Computed properties of Pt2Co2SiGe (P4mm)

The starting structure is a calculated one from the Open Quantum Materials Database.

The geometry is from r2SCAN (our DFT code, 500 eV cutoff) under symmetry constraints. Values from PBEsol (our DFT code), the machine-learned potential SevenNet-l3i5 and LDA (VASP) follow a separate relaxation.

Computing times, on virtual CPUs of a shared AMD EPYC server
Method | k-points | One run
r2SCAN (our DFT code) | 10×10×6 | 79 s on 2 CPUs
r2SCAN (VASP) | 10×10×6 | not given
PBEsol (our DFT code) | 10×10×6 | 94 s on 1 CPU
LDA (VASP) | 10×10×6 | not given
r2SCAN+rVV10 (our DFT code) | 10×10×6 | 87 s on 1 CPU
TASK (VASP) | 10×10×6 | not given
HSE06 (our DFT code) | 10×10×6 | 77 s on 12 CPUs
SevenNet-l3i5 | n/a | under 1 s on 1 CPU
PBEsol+DMFT (w2dynamics) | 10×10×6 | not given
One run is the wall time to compute the 6-atom cell from scratch, at fixed geometry with those k-points, plus any analysis of its bands, orbitals and charges, which differs between methods. DMFT's k-points and times are for primitive cells, which can have fewer atoms, and one run covers its bands and all the iterations of its loop.

r2SCAN tends to overstate a metal's moments. The density of states is a broadened average over interpolated bands, and can be 20% or more from the value at the Fermi level itself. The spins were started parallel, and another order may lie lower.

The crystal is tetragonal (P4mm). Its primitive cell in extended XYZ format, in Å:
6
Lattice="3.5921 0 0 0 -3.5921 0 0 0 -6.1242" pbc="T T T"
Si 1.796 -1.796 -4.697
Co 1.796 0 -6.11
Co 0 -1.796 -6.11
Ge 0 0 -1.555
Pt 0 0 -4.023
Pt 1.796 -1.796 -2.348

At 0 K, PBEsol finds no imaginary vibration at the zone centre.

Method | Formation energy (eV/atom) | Bulk modulus (GPa) | Density of states within 0.4 eV of E_F (states/eV per atom) | Shear modulus (GPa)
r2SCAN | −0.323 | n/a | 0.56 | n/a
PBEsol | −0.438 | 228 | 0.94 | 51
SevenNet-l3i5 | −0.454 | 204 | n/a | 29
LDA | −0.469 | n/a | 0.90 | n/a